InSi2 (R-3m)

This crystal was built from InGa2 (R-3m) by replacing Ga by Si.

Method
r2SCAN: meta-GGA DFT (our DFT code), gave the structure
HSE06: hybrid DFT (our DFT code), relaxed for itself

Computing times, on virtual CPUs of a shared AMD EPYC server
Method | k-points | One run
r2SCAN (our DFT code) | 10×10×10 | 22 s on 1 CPU
r2SCAN+SOC (our DFT code) | 10×10×10 | 39 s on 1 CPU
OFR2 (VASP) | 10×10×10 | not given
HSE06 (our DFT code) | 8×8×8 | 31 s on 2 CPUs
HSE12s (our DFT code) | 8×8×8 | 29 s on 2 CPUs
RPA@r2SCAN (VASP) | n/a | not given
One run is the wall time to compute the 3-atom cell from scratch, at fixed geometry with those k-points, plus any analysis of its bands, orbitals and charges, which differs between methods. The RPA's time for a cell covers about twenty starts of its program, on the primitive cell and several k-meshes, which count as one run.

The cell's proportions changed by 30% as it relaxed. The plasma energy is the unscreened one, from the bands' slopes on the Fermi surface, which was sampled on a fine grid of its own, and not on the k-mesh. It is not the plasmon's energy, which is shifted by transitions between bands. Among metals that have been measured, Drude fits to optical data mostly come within 10% of such values for simple and noble metals. They are up to about 40% lower for transition metals and their compounds, and lower still for strongly correlated ones. The mean over directions is a root mean square, and can be far from the value in any one direction: here the values in the basal plane and along c differ by a factor of up to 1.6. The resistivity is only the part that phonons cause in a perfect, ordered crystal, by the Boltzmann equation with harmonic phonons and no thermal expansion. In tests, half of 74 compounds measured 1.1 to 2 times r2SCAN's value, or 1.2 to 2.1 times PBEsol's, in part from their defects. A quarter measured more, carbides often several times as much, and a few about a third less than was computed. The mean over directions is the inverse of the mean conductivity, and is near a polycrystal's value. HSE06 tends to make a metal's bands too wide and its moments too large, so a GGA is often nearer to measurement.

Properties
Formation energy (eV/atom): r2SCAN gives 0.271, HSE06 gives 0.281
Volume per atom (Å³): r2SCAN gives 21.23, HSE06 gives 21.24
Resistivity from phonons at 300 K (mean over directions), in μΩ cm: r2SCAN gives 22.1
Drude plasma energy (mean over directions), in eV: r2SCAN gives 6.98

It has no band gap in r2SCAN, and the states at the Fermi level are mainly Si p and In s. It has none in HSE06 or HSE12s either.

Stability
At 0 K, r2SCAN finds no imaginary vibration in a supercell of 192 atoms, though the machine-learned potential MACE-MPA-0 finds it unstable, with imaginary vibration in a supercell of 24 atoms (down to 27i cm⁻¹). In r2SCAN it is unstable against its elements. The RPA's numerical error is about 5 meV per atom in a crystal with a clear gap and 15 in one without, or at times three times that, so it doesn't resolve smaller differences. In RPA@r2SCAN (VASP), at the r2SCAN geometry, this crystal's formation energy from the elements is 0.279 eV/atom.

Structure
The crystal is trigonal (R-3m). Its primitive cell in extended XYZ format, in Å:
3
Lattice="1.8665 1.0776 5.2775 -1.8665 1.0776 5.2775 0 -2.1552 5.2775" pbc="T T T"
Si 0 0 3.14
Si 0 0 12.692
In 0 0 0